Computed properties of Ba2Zn4AlGaCd2 (Amm2)

This crystal was modelled from BaZn2AlSn (I4mm) by replacing 50% of the Al by Ga in an ordered pattern, then replacing Sn by Cd.

How was it computed?
We optimised the atoms and lattice with plane-wave r2SCAN, keeping the symmetry. For comparison we relaxed it with the hybrid HSE06, PBEsol and the machine-learned potential PET-MAD-S 1.6.

Computing times, on virtual CPUs of a shared Intel Xeon server
Method | k-points | One run
r2SCAN | 6×6×5 | 3.6 min on 1 CPU
PBEsol | 6×6×5 | 2.4 min on 1 CPU
r2SCAN+rVV10 | 6×6×5 | 2.2 min on 1 CPU
HSE06 | 6×6×5 | 1.7 min on 8 CPUs
PET-MAD-S 1.6 | n/a | under 1 s on 1 CPU
One run is the wall time to compute the 10-atom cell from scratch, at fixed geometry with those k-points, plus any analysis of its bands, orbitals and charges, which differs between methods.

HSE06 tends to make a metal's bands too wide and its moments too large, so a GGA is often nearer to measurement. The density of states is a broadened average over interpolated bands, and can be 20% or more from the value at the Fermi level itself.

Where are the atoms?
The crystal is orthorhombic, Amm2 (No. 38), with a = 6.439 Å, b = 6.619 Å, c = 11.134 Å. Its sites are Ga 2b (1/2, 0, 0.8922); Al 2a (0, 0, 0.3511); Zn 8f (0.250, 0.288, 0.2627); Cd 2a (0, 0, 0.6077), 2b (1/2, 0, 0.1472); Ba 2a (0, 0, 0.0162), 2b (1/2, 0, 0.4881).

What is known of its stability?
At 0 K, r2SCAN finds no imaginary vibration at the zone centre.

What does the calculation predict?
Property | r2SCAN | HSE06 | PBEsol | PET-MAD-S 1.6
Formation energy (eV/atom) | −0.269 | −0.245 | −0.233 | −0.282
Volume per atom (Å³) | 23.73 | 24.37 | 22.86 | 23.63
Bulk modulus (GPa) | n/a | n/a | 50 | 43
Density of states at E_F (states/eV per atom) | 0.44 | 0.38 | 0.49 | n/a
Shear modulus (GPa) | n/a | n/a | 24 | 18
Debye temperature from elasticity (K) | n/a | n/a | 232 | 198
Highest phonon at Γ (cm⁻¹) | 221 | n/a | 224 | 229

It has no band gap in r2SCAN. It has none in HSE06 either.